Relaxed structures: TiNbMo2N4

Hydrostatic pressure was applied to TiNbMo2N4. The atoms and the lattice relaxed at each pressure.

TiNbMo2N4 (Cm), unstable to distortion according to a learned potential, relaxed in r2SCAN (VASP):
{"group": "Cm", "cell": {"a": 10.4, "b": 2.959, "c": 5.445, "beta": 103.85}, "sites": [["Mo", "2a", 0.2629, 0.5, 0.2525], ["Mo", "2a", 0.4812, 0, 0.51], ["N", "2a", 0.121, 0, 0.3811], ["N", "2a", 0.1359, 0.5, 0.864], ["N", "2a", 0.3626, 0.5, 0.6468], ["N", "2a", 0.3828, 0, 0.115], ["Nb", "2a", 0.0188, 0, 0.9948], ["Ti", "2a", 0.2346, 0, 0.7358]]}

TiNbMo2N4 (Cm), unstable to distortion according to a learned potential, relaxed in PBE (SIESTA):
{"group": "Cm", "cell": {"a": 10.435, "b": 2.98, "c": 5.456, "beta": 103.07}, "sites": [["Mo", "2a", 0.2616, 0.5, 0.252], ["Mo", "2a", 0.4828, 0, 0.5147], ["N", "2a", 0.1195, 0, 0.3794], ["N", "2a", 0.1376, 0.5, 0.8657], ["N", "2a", 0.3634, 0.5, 0.6459], ["N", "2a", 0.3825, 0, 0.1216], ["Nb", "2a", 0.0181, 0, 0.9949], ["Ti", "2a", 0.2344, 0, 0.7258]]}

TiNbMo2N4 (Cm), at 1.5 GPa, relaxed in PBEsol (VASP):
{"group": "Cm", "cell": {"a": 10.279, "b": 2.942, "c": 5.364, "beta": 102.89}, "sites": [["Mo", "2a", 0.2601, 0.5, 0.2518], ["Mo", "2a", 0.4843, 0, 0.5148], ["N", "2a", 0.1197, 0, 0.3797], ["N", "2a", 0.1372, 0.5, 0.8659], ["N", "2a", 0.3636, 0.5, 0.6435], ["N", "2a", 0.3818, 0, 0.1195], ["Nb", "2a", 0.0167, 0, 0.9929], ["Ti", "2a", 0.2366, 0, 0.7318]]}

TiNbMo2N4 (Cm), at 1.5 GPa, relaxed in PBE (SIESTA):
{"group": "Cm", "cell": {"a": 10.416, "b": 2.975, "c": 5.445, "beta": 103.08}, "sites": [["Mo", "2a", 0.2614, 0.5, 0.2519], ["Mo", "2a", 0.4829, 0, 0.5145], ["N", "2a", 0.1196, 0, 0.3797], ["N", "2a", 0.1375, 0.5, 0.8656], ["N", "2a", 0.3634, 0.5, 0.6457], ["N", "2a", 0.3824, 0, 0.1207], ["Nb", "2a", 0.018, 0, 0.9946], ["Ti", "2a", 0.2347, 0, 0.7273]]}

TiNbMo2N4 (Cm), at 3 GPa, relaxed in PBEsol (VASP):
{"group": "Cm", "cell": {"a": 10.265, "b": 2.938, "c": 5.354, "beta": 102.88}, "sites": [["Mo", "2a", 0.2598, 0.5, 0.2517], ["Mo", "2a", 0.4845, 0, 0.5148], ["N", "2a", 0.1198, 0, 0.3799], ["N", "2a", 0.1371, 0.5, 0.8658], ["N", "2a", 0.3635, 0.5, 0.6433], ["N", "2a", 0.3817, 0, 0.1191], ["Nb", "2a", 0.0165, 0, 0.9926], ["Ti", "2a", 0.237, 0, 0.7327]]}

TiNbMo2N4 (Cm), at 3 GPa, relaxed in PBE (SIESTA):
{"group": "Cm", "cell": {"a": 10.398, "b": 2.971, "c": 5.433, "beta": 103.1}, "sites": [["Mo", "2a", 0.2611, 0.5, 0.2518], ["Mo", "2a", 0.4831, 0, 0.5143], ["N", "2a", 0.1198, 0, 0.38], ["N", "2a", 0.1374, 0.5, 0.8655], ["N", "2a", 0.3633, 0.5, 0.6454], ["N", "2a", 0.3822, 0, 0.1199], ["Nb", "2a", 0.0178, 0, 0.9944], ["Ti", "2a", 0.2352, 0, 0.7288]]}

TiNbMo2N4 (Cm), at 4.5 GPa, relaxed in PBEsol (VASP):
{"group": "Cm", "cell": {"a": 10.25, "b": 2.934, "c": 5.346, "beta": 102.87}, "sites": [["Mo", "2a", 0.2596, 0.5, 0.2517], ["Mo", "2a", 0.4845, 0, 0.5147], ["N", "2a", 0.1198, 0, 0.38], ["N", "2a", 0.1372, 0.5, 0.8657], ["N", "2a", 0.3635, 0.5, 0.6433], ["N", "2a", 0.3817, 0, 0.1189], ["Nb", "2a", 0.0164, 0, 0.9925], ["Ti", "2a", 0.2373, 0, 0.7332]]}

TiNbMo2N4 (Cm), at 4.5 GPa, relaxed in r2SCAN (VASP):
{"group": "Cm", "cell": {"a": 10.358, "b": 2.945, "c": 5.413, "beta": 103.78}, "sites": [["Mo", "2a", 0.2621, 0.5, 0.2522], ["Mo", "2a", 0.4819, 0, 0.5104], ["N", "2a", 0.121, 0, 0.3813], ["N", "2a", 0.1362, 0.5, 0.864], ["N", "2a", 0.3623, 0.5, 0.6463], ["N", "2a", 0.3827, 0, 0.1143], ["Nb", "2a", 0.0182, 0, 0.9934], ["Ti", "2a", 0.2357, 0, 0.7381]]}

TiNbMo2N4 (Cm), at 4.5 GPa, relaxed in PBE (SIESTA):
{"group": "Cm", "cell": {"a": 10.382, "b": 2.966, "c": 5.423, "beta": 103.09}, "sites": [["Mo", "2a", 0.2609, 0.5, 0.2518], ["Mo", "2a", 0.4833, 0, 0.5142], ["N", "2a", 0.1198, 0, 0.3801], ["N", "2a", 0.1375, 0.5, 0.8655], ["N", "2a", 0.3633, 0.5, 0.6453], ["N", "2a", 0.3821, 0, 0.1195], ["Nb", "2a", 0.0177, 0, 0.9941], ["Ti", "2a", 0.2355, 0, 0.7296]]}
